Relaxed structures: ZnNi3S4

In ZnNi3S4, every Ni atom was replaced by Mg or Fe. Each began in the structure of ZnNi3S4, and the atoms and the lattice relaxed within its symmetry.

ZnNi3S4 (P-43m), relaxed in LDA (Quantum ESPRESSO):
{"group": "P-43m", "cell": {"a": 4.941}, "sites": [["Ni", "3c", 0, 0.5, 0.5], ["S", "4e", 0.2298, 0.2298, 0.2298], ["Zn", "1b", 0.5, 0.5, 0.5]]}

ZnNi3S4 (P-43m), relaxed in OFR2 (VASP):
{"group": "P-43m", "cell": {"a": 5.049}, "sites": [["Ni", "3c", 0, 0.5, 0.5], ["S", "4e", 0.2352, 0.2352, 0.2352], ["Zn", "1b", 0.5, 0.5, 0.5]]}

ZnNi3S4 (P-43m), relaxed in WC (SIESTA):
{"group": "P-43m", "cell": {"a": 5.013}, "sites": [["Ni", "3c", 0, 0.5, 0.5], ["S", "4e", 0.2291, 0.2291, 0.2291], ["Zn", "1b", 0.5, 0.5, 0.5]]}

ZnMg3S4 (P-43m), relaxed in PBEsol (VASP):
{"group": "P-43m", "cell": {"a": 5.829}, "sites": [["Mg", "3c", 0, 0.5, 0.5], ["S", "4e", 0.2674, 0.2674, 0.2674], ["Zn", "1b", 0.5, 0.5, 0.5]]}

ZnMg3S4 (P-43m), relaxed in r2SCAN (GPAW):
{"group": "P-43m", "cell": {"a": 5.853}, "sites": [["Mg", "3c", 0, 0.5, 0.5], ["S", "4e", 0.2687, 0.2687, 0.2687], ["Zn", "1b", 0.5, 0.5, 0.5]]}

ZnMg3S4 (P-43m), relaxed in HSE06 (VASP):
{"group": "P-43m", "cell": {"a": 5.86}, "sites": [["Mg", "3c", 0, 0.5, 0.5], ["S", "4e", 0.2687, 0.2687, 0.2687], ["Zn", "1b", 0.5, 0.5, 0.5]]}

ZnMg3S4 (P-43m), relaxed in WC (SIESTA):
{"group": "P-43m", "cell": {"a": 5.872}, "sites": [["Mg", "3c", 0, 0.5, 0.5], ["S", "4e", 0.2665, 0.2665, 0.2665], ["Zn", "1b", 0.5, 0.5, 0.5]]}

ZnFe3S4 (P-43m), not the ground state, relaxed in LDA (Quantum ESPRESSO) (doubtful):
{"group": "P-43m", "cell": {"a": 4.853}, "sites": [["Fe", "3c", 0, 0.5, 0.5], ["S", "4e", 0.2259, 0.2259, 0.2259], ["Zn", "1b", 0.5, 0.5, 0.5]]}

ZnFe3S4 (P-43m), not the ground state, relaxed in r2SCAN (GPAW) (doubtful):
{"group": "P-43m", "cell": {"a": 4.996}, "sites": [["Fe", "3c", 0, 0.5, 0.5], ["S", "4e", 0.2327, 0.2327, 0.2327], ["Zn", "1b", 0.5, 0.5, 0.5]]}

ZnFe3S4 (P-43m), not the ground state, relaxed in OFR2 (VASP) (doubtful):
{"group": "P-43m", "cell": {"a": 4.944}, "sites": [["Fe", "3c", 0, 0.5, 0.5], ["S", "4e", 0.2286, 0.2286, 0.2286], ["Zn", "1b", 0.5, 0.5, 0.5]]}

ZnFe3S4 (P-43m), not the ground state, relaxed in WC (SIESTA) (doubtful):
{"group": "P-43m", "cell": {"a": 4.929}, "sites": [["Fe", "3c", 0, 0.5, 0.5], ["S", "4e", 0.2251, 0.2251, 0.2251], ["Zn", "1b", 0.5, 0.5, 0.5]]}
